Cubic LaPbAlZrO6 from first principles

This crystal was built from LaPbAlTiO6 (F-43m) by replacing Ti by Zr.

Our DFT code relaxed the cell in r2SCAN, with our DFT code's soft PAW datasets, plane waves to 500 eV, Gaussian smearing of 0.1 eV. That geometry also served for the hybrid HSE03 (our DFT code). A copy was also relaxed with PBE (VASP) and the machine-learned potential MACE-MPA-0.

Computing times, on virtual CPUs of a shared Intel Xeon (Granite Rapids) server
Method | k-points | One run
r2SCAN (our DFT code) | 7×7×7 | 1.7 min on 1 CPU
r2SCAN (GPAW) | 7×7×7 | not given
PBE (VASP) | 7×7×7 | not given
LAK (VASP) | 7×7×7 | not given
HSE03 (our DFT code) | 4×4×4 | 2.9 min on 2 CPUs
MACE-MPA-0 | n/a | under 1 s on 1 CPU
One run is the wall time to compute the 10-atom cell from scratch, at fixed geometry with those k-points, plus any analysis of its bands, orbitals and charges, which differs between methods.

A machine-learned potential finds that this structure, once disturbed, distorts and gains at least 32 meV per atom. Spin-orbit coupling is left out of the properties listed below, though the crystal holds Pb.

The crystal is cubic, F-43m (No. 216), with a = 7.927 Å. Its sites are O 24g (0.011, 1/4, 1/4); Al 4c (1/4, 1/4, 1/4); Zr 4d (1/4, 1/4, 3/4); La 4b (0, 0, 1/2); Pb 4a (0, 0, 0). Zr has 6 O at 2.07 Å; Al has 6 O at 1.90 Å.

Property | Method and value
Band gap (eV) | r2SCAN gives 3.60, HSE03 gives 4.41, PBE gives 3.10
Formation energy (eV/atom) | r2SCAN gives −3.082, PBE gives −2.829, MACE-MPA-0 gives −2.937
Volume per atom (Å³) | r2SCAN gives 12.45, PBE gives 12.72, MACE-MPA-0 gives 12.82
Harmonic-mean electron mass (m_e) | r2SCAN gives 0.862, PBE gives 0.878
Harmonic-mean hole mass (m_e) | r2SCAN gives 0.88, PBE gives 0.91

In r2SCAN the gap is indirect; the valence edge is mainly O p and Pb s; the conduction edge is mainly La f. In GPAW, r2SCAN gives a harmonic-mean electron mass of 0.757 m_e.

At 0 K, MACE-MPA-0 finds it unstable, with imaginary vibration at the zone centre (down to 186i cm⁻¹).